Relaxed structures: Nb3V4Sn2

One point defect at a time was put into Nb3V4Sn2: V vacancy (next to 1 V); Nb-on-V antisite (next to 1 V); Sn-on-Nb antisite (next to 6 Sn and 8 V). The perfect cell has 36 atoms. Its lattice was held, and the atoms relaxed.

Nb3V4Sn2 (P-3m1), relaxed in PBEsol:
{"group": "P-3m1", "cell": {"a": 4.482, "c": 8.301}, "sites": [["Nb", "1a", 0, 0, 0], ["Nb", "2d", "1/3", "2/3", 0.5727], ["Sn", "2d", "1/3", "2/3", 0.2235], ["V", "2c", 0, 0, 0.353], ["V", "2d", "1/3", "2/3", 0.898]]}

A neutral V vacancy (next to 1 V) in Nb3V4Sn2 (P-3m1), 36-atom cell, spin-polarized, relaxed in r2SCAN (doubtful):
{"group": "P3m1", "cell": {"a": 9.046, "c": 8.342}, "sites": [["Nb", "1a", 0, 0, 0.0058], ["Nb", "1b", "1/3", "2/3", 0.5636], ["Nb", "1c", "2/3", "1/3", 0.4298], ["Nb", "3d", 0.1644, 0.3288, 0.4277], ["Nb", "3d", 0.3352, 0.1676, 0.5725], ["Nb", "3d", 0.5004, 0.0007, 0.9997], ["Sn", "1b", "1/3", "2/3", 0.2255], ["Sn", "1c", "2/3", "1/3", 0.7765], ["Sn", "3d", 0.1673, 0.3347, 0.7702], ["Sn", "3d", 0.3231, 0.1616, 0.2296], ["V", "1a", 0, 0, 0.6693], ["V", "1b", "1/3", "2/3", 0.8957], ["V", "1c", "2/3", "1/3", 0.1067], ["V", "3d", 0.001, 0.5005, 0.3397], ["V", "3d", 0.169, 0.338, 0.0981], ["V", "3d", 0.3302, 0.1651, 0.899], ["V", "3d", 0.5008, 0.0016, 0.6549]]}

A neutral V vacancy (next to 1 V) in Nb3V4Sn2 (P-3m1), 36-atom cell, spin-polarized, relaxed in PBEsol:
{"group": "P3m1", "cell": {"a": 8.965, "c": 8.301}, "sites": [["Nb", "1a", 0, 0, 0.4348], ["Nb", "1b", "1/3", "2/3", 0.574], ["Nb", "1c", "2/3", "1/3", 0.9895], ["Nb", "3d", 0.0002, 0.5001, 0.4245], ["Nb", "3d", 0.1667, 0.3334, 0.002], ["Nb", "3d", 0.3428, 0.1714, 0.5734], ["Sn", "1a", 0, 0, 0.7787], ["Sn", "1b", "1/3", "2/3", 0.2198], ["Sn", "3d", 0.3314, 0.1657, 0.2261], ["Sn", "3d", 0.5031, 0.0062, 0.7746], ["V", "1a", 0, 0, 0.1037], ["V", "1b", "1/3", "2/3", 0.8927], ["V", "1c", "2/3", "1/3", 0.3356], ["V", "3d", 0.1655, 0.3309, 0.6485], ["V", "3d", 0.1668, 0.3337, 0.3567], ["V", "3d", 0.3284, 0.1642, 0.9024], ["V", "3d", 0.5027, 0.0054, 0.0998]]}

A neutral Nb-on-V antisite (next to 1 V) in Nb3V4Sn2 (P-3m1), 36-atom cell, spin-polarized, relaxed in r2SCAN (doubtful):
{"group": "P3m1", "cell": {"a": 9.046, "c": 8.342}, "sites": [["Nb", "1a", 0, 0, 0.3413], ["Nb", "1a", 0, 0, 0.9975], ["Nb", "1b", "1/3", "2/3", 0.5717], ["Nb", "1c", "2/3", "1/3", 0.4296], ["Nb", "3d", 0.0002, 0.5001, 0], ["Nb", "3d", 0.1689, 0.3378, 0.4315], ["Nb", "3d", 0.3346, 0.1673, 0.5704], ["Sn", "1b", "1/3", "2/3", 0.2259], ["Sn", "1c", "2/3", "1/3", 0.7727], ["Sn", "3d", 0.1662, 0.3325, 0.7742], ["Sn", "3d", 0.3379, 0.1689, 0.2249], ["V", "1a", 0, 0, 0.659], ["V", "1b", "1/3", "2/3", 0.8964], ["V", "1c", "2/3", "1/3", 0.1011], ["V", "3d", 0.0004, 0.5002, 0.6605], ["V", "3d", 0.1667, 0.3335, 0.1038], ["V", "3d", 0.3346, 0.1673, 0.8959], ["V", "3d", 0.5003, 0.0005, 0.3404]]}

A neutral Nb-on-V antisite (next to 1 V) in Nb3V4Sn2 (P-3m1), 36-atom cell, spin-polarized, relaxed in PBEsol:
{"group": "P3m1", "cell": {"a": 8.965, "c": 8.301}, "sites": [["Nb", "1a", 0, 0, 0.0031], ["Nb", "1a", 0, 0, 0.6522], ["Nb", "1b", "1/3", "2/3", 0.4257], ["Nb", "1c", "2/3", "1/3", 0.5723], ["Nb", "3d", 0.0002, 0.5001, 0.0004], ["Nb", "3d", 0.1697, 0.3395, 0.5716], ["Nb", "3d", 0.3348, 0.1674, 0.4269], ["Sn", "1b", "1/3", "2/3", 0.7769], ["Sn", "1c", "2/3", "1/3", 0.2244], ["Sn", "3d", 0.1669, 0.3339, 0.2226], ["Sn", "3d", 0.34, 0.17, 0.779], ["V", "1a", 0, 0, 0.3481], ["V", "1b", "1/3", "2/3", 0.1012], ["V", "1c", "2/3", "1/3", 0.9008], ["V", "3d", 0, 0.5, 0.3509], ["V", "3d", 0.0005, 0.5002, 0.646], ["V", "3d", 0.1665, 0.333, 0.8969], ["V", "3d", 0.3341, 0.167, 0.1041]]}

A neutral Sn-on-Nb antisite (next to 6 Sn and 8 V) in Nb3V4Sn2 (P-3m1), 36-atom cell, relaxed in r2SCAN:
{"group": "P-3m1", "cell": {"a": 9.046, "c": 8.342}, "sites": [["Nb", "2d", "1/3", "2/3", 0.5692], ["Nb", "3e", 0, 0.5, 0], ["Nb", "6i", 0.1659, 0.3317, 0.4241], ["Sn", "1a", 0, 0, 0], ["Sn", "2d", "1/3", "2/3", 0.2224], ["Sn", "6i", 0.1713, 0.3426, 0.7704], ["V", "2c", 0, 0, 0.35], ["V", "2d", "1/3", "2/3", 0.8994], ["V", "6i", 0.0023, 0.5011, 0.3544], ["V", "6i", 0.1664, 0.3329, 0.0998]]}

A neutral Sn-on-Nb antisite (next to 6 Sn and 8 V) in Nb3V4Sn2 (P-3m1), 36-atom cell, relaxed in PBEsol:
{"group": "P-3m1", "cell": {"a": 8.965, "c": 8.301}, "sites": [["Nb", "2d", "1/3", "2/3", 0.4307], ["Nb", "3e", 0, 0.5, 0], ["Nb", "6i", 0.1659, 0.3318, 0.5757], ["Sn", "1a", 0, 0, 0], ["Sn", "2d", "1/3", "2/3", 0.7772], ["Sn", "6i", 0.1711, 0.3423, 0.2292], ["V", "2c", 0, 0, 0.3504], ["V", "2d", "1/3", "2/3", 0.0997], ["V", "6i", 0.0023, 0.5011, 0.6448], ["V", "6i", 0.1667, 0.3334, 0.9001]]}
